Relaxed structures: SnS2

A uniaxial stress strained SnS2 along [1-100]. Positive strain is tensile. The atoms and the rest of the lattice relaxed, so that the only stress is the imposed one.

SnS2 (R-3m), relaxed in HSE06+D3 (VASP):
{"group": "R-3m", "cell": {"a": 3.649, "c": 18.486}, "sites": [["S", "6c", 0, 0, 0.255], ["Sn", "3a", 0, 0, 0]]}

SnS2 (R-3m), relaxed in LDA (SIESTA):
{"group": "R-3m", "cell": {"a": 3.665, "c": 17.306}, "sites": [["S", "6c", 0, 0, 0.2478], ["Sn", "3a", 0, 0, 0]]}

SnS2 (R-3m), -2.4% uniaxial strain along [1-100], relaxed in HSE06+D3 (VASP):
{"group": "C2/m", "cell": {"a": 6.169, "b": 3.674, "c": 6.479, "beta": 107.01}, "sites": [["S", "4i", 0.2386, 0.5, 0.2358], ["Sn", "2a", 0, 0, 0]]}

SnS2 (R-3m), -2.4% uniaxial strain along [1-100], relaxed in rev-vdW-DF2 (Quantum ESPRESSO):
{"group": "C2/m", "cell": {"a": 6.236, "b": 3.712, "c": 6.339, "beta": 108.26}, "sites": [["S", "4i", 0.2449, 0.5, 0.2481], ["Sn", "2a", 0, 0, 0]]}

SnS2 (R-3m), -2.4% uniaxial strain along [1-100], relaxed in r2SCAN+D3(BJ) (VASP):
{"group": "C2/m", "cell": {"a": 6.186, "b": 3.683, "c": 6.342, "beta": 108.05}, "sites": [["S", "4i", 0.2435, 0.5, 0.244], ["Sn", "2a", 0, 0, 0]]}

SnS2 (R-3m), -2.4% uniaxial strain along [1-100], relaxed in LDA (SIESTA):
{"group": "C2/m", "cell": {"a": 6.196, "b": 3.685, "c": 6.143, "beta": 108.69}, "sites": [["S", "4i", 0.2468, 0.5, 0.2564], ["Sn", "2a", 0, 0, 0]]}

SnS2 (R-3m), -1.2% uniaxial strain along [1-100], relaxed in HSE06+D3 (VASP):
{"group": "C2/m", "cell": {"a": 6.244, "b": 3.66, "c": 6.499, "beta": 108.13}, "sites": [["S", "4i", 0.2428, 0.5, 0.2355], ["Sn", "2a", 0, 0, 0]]}

SnS2 (R-3m), -1.2% uniaxial strain along [1-100], relaxed in rev-vdW-DF2 (Quantum ESPRESSO):
{"group": "C2/m", "cell": {"a": 6.312, "b": 3.699, "c": 6.344, "beta": 108.97}, "sites": [["S", "4i", 0.2474, 0.5, 0.248], ["Sn", "2a", 0, 0, 0]]}

SnS2 (R-3m), -1.2% uniaxial strain along [1-100], relaxed in r2SCAN+D3(BJ) (VASP):
{"group": "C2/m", "cell": {"a": 6.262, "b": 3.67, "c": 6.352, "beta": 108.77}, "sites": [["S", "4i", 0.246, 0.5, 0.2437], ["Sn", "2a", 0, 0, 0]]}

SnS2 (R-3m), -1.2% uniaxial strain along [1-100], relaxed in LDA (SIESTA):
{"group": "C2/m", "cell": {"a": 6.272, "b": 3.674, "c": 6.15, "beta": 109.53}, "sites": [["S", "4i", 0.2498, 0, 0.7435], ["Sn", "2a", 0, 0, 0]]}

SnS2 (R-3m), +1.2% uniaxial strain along [1-100], relaxed in HSE06+D3 (VASP):
{"group": "C2/m", "cell": {"a": 6.396, "b": 3.639, "c": 6.52, "beta": 109.47}, "sites": [["S", "4i", 0.2464, 0.5, 0.2347], ["Sn", "2a", 0, 0, 0]]}

SnS2 (R-3m), +1.2% uniaxial strain along [1-100], relaxed in rev-vdW-DF2 (Quantum ESPRESSO):
{"group": "C2/m", "cell": {"a": 6.465, "b": 3.679, "c": 6.344, "beta": 110.19}, "sites": [["S", "4i", 0.2492, 0, 0.7521], ["Sn", "2a", 0, 0, 0]]}

SnS2 (R-3m), +1.2% uniaxial strain along [1-100], relaxed in r2SCAN+D3(BJ) (VASP):
{"group": "C2/m", "cell": {"a": 6.414, "b": 3.649, "c": 6.357, "beta": 109.96}, "sites": [["S", "4i", 0.2491, 0.5, 0.2433], ["Sn", "2a", 0, 0, 0]]}

SnS2 (R-3m), +1.2% uniaxial strain along [1-100], relaxed in LDA (SIESTA):
{"group": "C2/m", "cell": {"a": 6.425, "b": 3.657, "c": 6.138, "beta": 110.73}, "sites": [["S", "4i", 0.2461, 0, 0.7432], ["Sn", "2a", 0, 0, 0]]}

SnS2 (R-3m), +2.4% uniaxial strain along [1-100], relaxed in HSE06+D3 (VASP):
{"group": "C2/m", "cell": {"a": 6.472, "b": 3.63, "c": 6.519, "beta": 110.0}, "sites": [["S", "4i", 0.2472, 0.5, 0.2345], ["Sn", "2a", 0, 0, 0]]}

SnS2 (R-3m), +2.4% uniaxial strain along [1-100], relaxed in rev-vdW-DF2 (Quantum ESPRESSO):
{"group": "C2/m", "cell": {"a": 6.542, "b": 3.671, "c": 6.343, "beta": 110.79}, "sites": [["S", "4i", 0.2479, 0, 0.7521], ["Sn", "2a", 0, 0, 0]]}

SnS2 (R-3m), +2.4% uniaxial strain along [1-100], relaxed in r2SCAN+D3(BJ) (VASP):
{"group": "C2/m", "cell": {"a": 6.49, "b": 3.641, "c": 6.356, "beta": 110.5}, "sites": [["S", "4i", 0.25, 0, 0.7568], ["Sn", "2a", 0, 0, 0]]}

SnS2 (R-3m), +2.4% uniaxial strain along [1-100], relaxed in LDA (SIESTA):
{"group": "C2/m", "cell": {"a": 6.501, "b": 3.65, "c": 6.13, "beta": 111.27}, "sites": [["S", "4i", 0.2448, 0, 0.7432], ["Sn", "2a", 0, 0, 0]]}

SnS2 (R-3m), +2.4% uniaxial strain along [1-100], other dimensions held, relaxed in HSE06+D3 (VASP):
{"group": "C2/m", "cell": {"a": 6.472, "b": 3.649, "c": 6.528, "beta": 109.3}, "sites": [["S", "4i", 0.244, 0.5, 0.2327], ["Sn", "2a", 0, 0, 0]]}

SnS2 (R-3m), +2.4% uniaxial strain along [1-100], other dimensions held, relaxed in rev-vdW-DF2 (Quantum ESPRESSO):
{"group": "C2/m", "cell": {"a": 6.542, "b": 3.689, "c": 6.363, "beta": 110.04}, "sites": [["S", "4i", 0.2487, 0.5, 0.2456], ["Sn", "2a", 0, 0, 0]]}

SnS2 (R-3m), +2.4% uniaxial strain along [1-100], other dimensions held, relaxed in r2SCAN+D3(BJ) (VASP):
{"group": "C2/m", "cell": {"a": 6.49, "b": 3.659, "c": 6.374, "beta": 109.84}, "sites": [["S", "4i", 0.2471, 0.5, 0.2412], ["Sn", "2a", 0, 0, 0]]}

SnS2 (R-3m), +2.4% uniaxial strain along [1-100], other dimensions held, relaxed in LDA (SIESTA):
{"group": "C2/m", "cell": {"a": 6.501, "b": 3.665, "c": 6.162, "beta": 110.59}, "sites": [["S", "4i", 0.2481, 0, 0.7458], ["Sn", "2a", 0, 0, 0]]}
